Relaxed structures: PdNi

Films of PdNi with (100) faces were cut to different thicknesses. Each has the bulk's composition, and bare surfaces. Indices refer to the conventional cell of the ordered crystal (C2/m). On the cubic axes of the simpler crystal in which Ni and Pd aren't told apart, (100) is of the type {111}. The in-plane lattice was held at the bulk's, and all atoms relaxed.

The (100) surface of PdNi (C2/m), 4.3 Å film, spin-polarized, relaxed in PBEsol (VASP):
4
Lattice="2.6613 0 0 0 4.4378 0 0 0 15.2592" pbc="T T F"
Pd 1.331 0.864 6.498
Ni 0 3.069 6.691
Ni 1.331 2.381 8.568
Pd 0 0.149 8.761

The (100) surface of PdNi (C2/m), 8.5 Å film, spin-polarized, relaxed in PBEsol (VASP):
8
Lattice="2.6613 0 0 0 4.4378 0 0 0 19.5265" pbc="T T F"
Pd 1.331 0.849 6.499
Ni 0 3.044 6.691
Ni 1.331 2.385 8.621
Pd 0 0.127 8.76
Pd 0 1.899 10.766
Ni 1.331 4.078 10.906
Ni 0 3.419 12.835
Pd 1.331 1.176 13.027

The (100) surface of PdNi (C2/m), 12.8 Å film, spin-polarized, relaxed in PBEsol (VASP):
12
Lattice="2.6613 0 0 0 4.4378 0 0 0 23.7938" pbc="T T F"
Pd 1.331 0.835 6.497
Ni 0 3.035 6.687
Ni 1.331 2.372 8.605
Pd 0 0.117 8.765
Pd 0 1.908 10.767
Ni 1.331 4.08 10.911
Ni 0 3.396 12.883
Pd 1.331 1.13 13.026
Pd 1.331 2.921 15.029
Ni 0 0.666 15.188
Ni 1.331 0.003 17.107
Pd 0 2.202 17.297

The (100) surface of PdNi (C2/m), 17.1 Å film, spin-polarized, relaxed in PBEsol (VASP):
16
Lattice="2.6613 0 0 0 4.4378 0 0 0 28.0611" pbc="T T F"
Pd 1.331 0.823 6.499
Ni 0 3.022 6.687
Ni 1.331 2.362 8.607
Pd 0 0.107 8.764
Pd 0 1.895 10.767
Ni 1.331 4.069 10.909
Ni 0 3.391 12.876
Pd 1.331 1.127 13.027
Pd 1.331 2.923 15.034
Ni 0 0.66 15.185
Ni 1.331 4.42 17.152
Pd 0 2.155 17.294
Pd 0 3.943 19.297
Ni 1.331 1.688 19.454
Ni 0 1.028 21.375
Pd 1.331 3.228 21.562
